Relaxed structures: PbGe2Si5

Hydrostatic pressure was applied to PbGe2Si5. The atoms and the lattice relaxed at each pressure.

PbGe2Si5 (Pmm2), at 2 GPa, relaxed in r2SCAN (VASP):
{"group": "Pmm2", "cell": {"a": 3.965, "b": 3.97, "c": 11.302}, "sites": [["Ge", "1b", 0, 0.5, 0.6375], ["Ge", "1c", 0.5, 0, 0.8772], ["Pb", "1c", 0.5, 0, 0.3729], ["Si", "1a", 0, 0, 0.226], ["Si", "1a", 0, 0, 0.7574], ["Si", "1b", 0, 0.5, 0.1128], ["Si", "1d", 0.5, 0.5, 0.5188], ["Si", "1d", 0.5, 0.5, 0.9974]]}

PbGe2Si5 (Pmm2), at 2 GPa, relaxed in PBEsol (VASP):
{"group": "Pmm2", "cell": {"a": 3.96, "b": 3.96, "c": 11.268}, "sites": [["Ge", "1b", 0, 0.5, 0.1228], ["Ge", "1c", 0.5, 0, 0.3622], ["Pb", "1b", 0, 0.5, 0.6274], ["Si", "1a", 0, 0, 0.2423], ["Si", "1a", 0, 0, 0.7747], ["Si", "1c", 0.5, 0, 0.8876], ["Si", "1d", 0.5, 0.5, 0.0024], ["Si", "1d", 0.5, 0.5, 0.4806]]}

PbGe2Si5 (Pmm2), at 2 GPa, relaxed in r2SCAN+rVV10 (VASP):
{"group": "Pmm2", "cell": {"a": 3.962, "b": 3.965, "c": 11.338}, "sites": [["Ge", "1b", 0, 0.5, 0.1228], ["Ge", "1c", 0.5, 0, 0.3619], ["Pb", "1b", 0, 0.5, 0.6276], ["Si", "1a", 0, 0, 0.242], ["Si", "1a", 0, 0, 0.7758], ["Si", "1c", 0.5, 0, 0.888], ["Si", "1d", 0.5, 0.5, 0.0025], ["Si", "1d", 0.5, 0.5, 0.4794]]}

PbGe2Si5 (Pmm2), at 4 GPa, relaxed in r2SCAN (VASP):
{"group": "Pmm2", "cell": {"a": 3.934, "b": 3.936, "c": 11.231}, "sites": [["Ge", "1b", 0, 0.5, 0.123], ["Ge", "1c", 0.5, 0, 0.3626], ["Pb", "1b", 0, 0.5, 0.6274], ["Si", "1a", 0, 0, 0.2425], ["Si", "1a", 0, 0, 0.7742], ["Si", "1c", 0.5, 0, 0.8873], ["Si", "1d", 0.5, 0.5, 0.0024], ["Si", "1d", 0.5, 0.5, 0.4807]]}

PbGe2Si5 (Pmm2), at 4 GPa, relaxed in PBEsol (VASP):
{"group": "Pmm2", "cell": {"a": 3.931, "b": 3.931, "c": 11.177}, "sites": [["Ge", "1b", 0, 0.5, 0.6379], ["Ge", "1c", 0.5, 0, 0.8772], ["Pb", "1c", 0.5, 0, 0.3726], ["Si", "1a", 0, 0, 0.2251], ["Si", "1a", 0, 0, 0.7578], ["Si", "1b", 0, 0.5, 0.1123], ["Si", "1d", 0.5, 0.5, 0.5195], ["Si", "1d", 0.5, 0.5, 0.9976]]}

PbGe2Si5 (Pmm2), at 4 GPa, relaxed in r2SCAN+rVV10 (VASP):
{"group": "Pmm2", "cell": {"a": 3.934, "b": 3.936, "c": 11.256}, "sites": [["Ge", "1b", 0, 0.5, 0.1228], ["Ge", "1c", 0.5, 0, 0.3619], ["Pb", "1b", 0, 0.5, 0.6276], ["Si", "1a", 0, 0, 0.242], ["Si", "1a", 0, 0, 0.7759], ["Si", "1c", 0.5, 0, 0.888], ["Si", "1d", 0.5, 0.5, 0.0025], ["Si", "1d", 0.5, 0.5, 0.4794]]}

PbGe2Si5 (Pmm2), at 6 GPa, relaxed in r2SCAN (VASP):
{"group": "Pmm2", "cell": {"a": 3.907, "b": 3.909, "c": 11.157}, "sites": [["Ge", "1b", 0, 0.5, 0.123], ["Ge", "1c", 0.5, 0, 0.3626], ["Pb", "1b", 0, 0.5, 0.6274], ["Si", "1a", 0, 0, 0.2425], ["Si", "1a", 0, 0, 0.7742], ["Si", "1c", 0.5, 0, 0.8873], ["Si", "1d", 0.5, 0.5, 0.0024], ["Si", "1d", 0.5, 0.5, 0.4806]]}

PbGe2Si5 (Pmm2), at 6 GPa, relaxed in PBEsol (VASP):
{"group": "Pmm2", "cell": {"a": 3.904, "b": 3.905, "c": 11.097}, "sites": [["Ge", "1b", 0, 0.5, 0.6379], ["Ge", "1c", 0.5, 0, 0.8772], ["Pb", "1c", 0.5, 0, 0.3726], ["Si", "1a", 0, 0, 0.225], ["Si", "1a", 0, 0, 0.7578], ["Si", "1b", 0, 0.5, 0.1123], ["Si", "1d", 0.5, 0.5, 0.5196], ["Si", "1d", 0.5, 0.5, 0.9976]]}

PbGe2Si5 (Pmm2), at 6 GPa, relaxed in r2SCAN+rVV10 (VASP):
{"group": "Pmm2", "cell": {"a": 3.908, "b": 3.911, "c": 11.182}, "sites": [["Ge", "1b", 0, 0.5, 0.1228], ["Ge", "1c", 0.5, 0, 0.3618], ["Pb", "1b", 0, 0.5, 0.6276], ["Si", "1a", 0, 0, 0.242], ["Si", "1a", 0, 0, 0.776], ["Si", "1c", 0.5, 0, 0.888], ["Si", "1d", 0.5, 0.5, 0.0024], ["Si", "1d", 0.5, 0.5, 0.4793]]}

PbGe2Si5 (Pmm2), at 8 GPa, relaxed in r2SCAN (VASP):
{"group": "Pmm2", "cell": {"a": 3.883, "b": 3.885, "c": 11.087}, "sites": [["Ge", "1b", 0, 0.5, 0.123], ["Ge", "1c", 0.5, 0, 0.3626], ["Pb", "1b", 0, 0.5, 0.6274], ["Si", "1a", 0, 0, 0.2425], ["Si", "1a", 0, 0, 0.7743], ["Si", "1c", 0.5, 0, 0.8874], ["Si", "1d", 0.5, 0.5, 0.0024], ["Si", "1d", 0.5, 0.5, 0.4805]]}

PbGe2Si5 (Pmm2), at 8 GPa, relaxed in PBEsol (VASP):
{"group": "Pmm2", "cell": {"a": 3.878, "b": 3.882, "c": 11.021}, "sites": [["Ge", "1b", 0, 0.5, 0.1228], ["Ge", "1c", 0.5, 0, 0.362], ["Pb", "1b", 0, 0.5, 0.6275], ["Si", "1a", 0, 0, 0.2421], ["Si", "1a", 0, 0, 0.7751], ["Si", "1c", 0.5, 0, 0.8879], ["Si", "1d", 0.5, 0.5, 0.0024], ["Si", "1d", 0.5, 0.5, 0.4802]]}

PbGe2Si5 (Pmm2), at 8 GPa, relaxed in r2SCAN+rVV10 (VASP):
{"group": "Pmm2", "cell": {"a": 3.885, "b": 3.887, "c": 11.112}, "sites": [["Ge", "1b", 0, 0.5, 0.1227], ["Ge", "1c", 0.5, 0, 0.3618], ["Pb", "1b", 0, 0.5, 0.6276], ["Si", "1a", 0, 0, 0.242], ["Si", "1a", 0, 0, 0.7761], ["Si", "1c", 0.5, 0, 0.888], ["Si", "1d", 0.5, 0.5, 0.0024], ["Si", "1d", 0.5, 0.5, 0.4793]]}
